Relaxed structures: SnSi6C3Ge4

In SnSi6C3Ge4, every Sn atom was replaced by Zr or Pb. Each began in the structure of SnSi6C3Ge4, and the atoms and the lattice relaxed within its symmetry.

SnSi6C3Ge4 (Imm2), relaxed in PBEsol (VASP):
{"group": "Imm2", "cell": {"a": 3.542, "b": 3.648, "c": 36.013}, "sites": [["C", "2b", 0, 0.5, 0.0228], ["C", "2b", 0, 0.5, 0.474], ["C", "2b", 0, 0.5, 0.7582], ["Ge", "2b", 0, 0.5, 0.1713], ["Ge", "2b", 0, 0.5, 0.325], ["Ge", "2b", 0, 0.5, 0.5904], ["Ge", "2b", 0, 0.5, 0.906], ["Si", "2a", 0, 0, 0.1318], ["Si", "2a", 0, 0, 0.2846], ["Si", "2a", 0, 0, 0.4479], ["Si", "2a", 0, 0, 0.5497], ["Si", "2a", 0, 0, 0.8664], ["Si", "2a", 0, 0, 0.9986], ["Sn", "2a", 0, 0, 0.7233]]}

ZrSi6C3Ge4 (Imm2), relaxed in PBEsol (VASP):
{"group": "Imm2", "cell": {"a": 3.343, "b": 3.541, "c": 38.802}, "sites": [["C", "2a", 0, 0, 0.0221], ["C", "2a", 0, 0, 0.4722], ["C", "2a", 0, 0, 0.7613], ["Ge", "2a", 0, 0, 0.1703], ["Ge", "2a", 0, 0, 0.326], ["Ge", "2a", 0, 0, 0.5881], ["Ge", "2a", 0, 0, 0.9055], ["Si", "2b", 0, 0.5, 0.13], ["Si", "2b", 0, 0.5, 0.283], ["Si", "2b", 0, 0.5, 0.4475], ["Si", "2b", 0, 0.5, 0.5488], ["Si", "2b", 0, 0.5, 0.8678], ["Si", "2b", 0, 0.5, 0.9978], ["Zr", "2b", 0, 0.5, 0.7297]]}

PbSi6C3Ge4 (Imm2), unstable to distortion according to a learned potential, relaxed in PBEsol (VASP):
{"group": "Imm2", "cell": {"a": 3.162, "b": 3.619, "c": 42.605}, "sites": [["C", "2b", 0, 0.5, 0.016], ["C", "2b", 0, 0.5, 0.4691], ["C", "2b", 0, 0.5, 0.7755], ["Ge", "2b", 0, 0.5, 0.157], ["Ge", "2b", 0, 0.5, 0.3332], ["Ge", "2b", 0, 0.5, 0.5763], ["Ge", "2b", 0, 0.5, 0.9082], ["Pb", "2a", 0, 0, 0.7377], ["Si", "2a", 0, 0, 0.1199], ["Si", "2a", 0, 0, 0.2967], ["Si", "2a", 0, 0, 0.45], ["Si", "2a", 0, 0, 0.5413], ["Si", "2a", 0, 0, 0.8747], ["Si", "2a", 0, 0, 0.9944]]}
